Relaxed structures: C27H22N2O

Hydrostatic pressure was applied to C27H22N2O. The atoms and the lattice relaxed at each pressure.

C27H22N2O (P-1), at 1 GPa, relaxed in r2SCAN+D3(BJ):
{"group": "P-1", "cell": {"a": 7.115, "b": 10.19, "c": 12.504, "alpha": 80.77, "beta": 74.53, "gamma": 85.84}, "sites": [["C", "2i", 0.0977, 0.3296, 0.7854], ["C", "2i", 0.1117, 0.3501, 0.5788], ["C", "2i", 0.1173, 0.3881, 0.8748], ["C", "2i", 0.1243, 0.4059, 0.6804], ["C", "2i", 0.1673, 0.5388, 0.6718], ["C", "2i", 0.1774, 0.0003, 0.3763], ["C", "2i", 0.18, 0.0001, 0.2629], ["C", "2i", 0.1855, 0.589, 0.7656], ["C", "2i", 0.209, 0.1145, 0.4122], ["C", "2i", 0.2147, 0.1149, 0.189], ["C", "2i", 0.222, 0.7873, 0.8529], ["C", "2i", 0.2315, 0.7299, 0.7575], ["C", "2i", 0.2505, 0.2359, 0.338], ["C", "2i", 0.2513, 0.2345, 0.2231], ["C", "2i", 0.2558, 0.9868, 0.9415], ["C", "2i", 0.2605, 0.9212, 0.8423], ["C", "2i", 0.2862, 0.3506, 0.1469], ["C", "2i", 0.2944, 0.3532, 0.3717], ["C", "2i", 0.3089, 0.9931, 0.7349], ["C", "2i", 0.309, 0.3548, 0.4905], ["C", "2i", 0.3208, 0.9277, 0.6447], ["C", "2i", 0.3247, 0.468, 0.1787], ["C", "2i", 0.3315, 0.4703, 0.2926], ["C", "2i", 0.3605, 0.5847, 0.0981], ["C", "2i", 0.3775, 0.594, 0.3172], ["C", "2i", 0.4061, 0.7001, 0.1261], ["C", "2i", 0.4143, 0.7037, 0.2372], ["H", "2i", 0.0033, 0.408, 0.5422], ["H", "2i", 0.0607, 0.2261, 0.7978], ["H", "2i", 0.063, 0.248, 0.6019], ["H", "2i", 0.0959, 0.3301, 0.9576], ["H", "2i", 0.1505, 0.9093, 0.4355], ["H", "2i", 0.1533, 0.9092, 0.2357], ["H", "2i", 0.1763, 0.9298, 0.0198], ["H", "2i", 0.1838, 0.7262, 0.934], ["H", "2i", 0.185, 0.6051, 0.5932], ["H", "2i", 0.191, 0.087, 0.9333], ["H", "2i", 0.2055, 0.1131, 0.4989], ["H", "2i", 0.2134, 0.1182, 0.1024], ["H", "2i", 0.2843, 0.3506, 0.0606], ["H", "2i", 0.3402, 0.0976, 0.7195], ["H", "2i", 0.3512, 0.5778, 0.0142], ["H", "2i", 0.3674, 0.9797, 0.5601], ["H", "2i", 0.3714, 0.4493, 0.491], ["H", "2i", 0.3883, 0.6049, 0.3997], ["H", "2i", 0.4049, 0.997, 0.9468], ["H", "2i", 0.4369, 0.7881, 0.0637], ["H", "2i", 0.4504, 0.7945, 0.2604], ["H", "2i", 0.4508, 0.7556, 0.5328], ["N", "2i", 0.1612, 0.5142, 0.8666], ["N", "2i", 0.2825, 0.7999, 0.6543], ["O", "2i", 0.4303, 0.2508, 0.529]]}
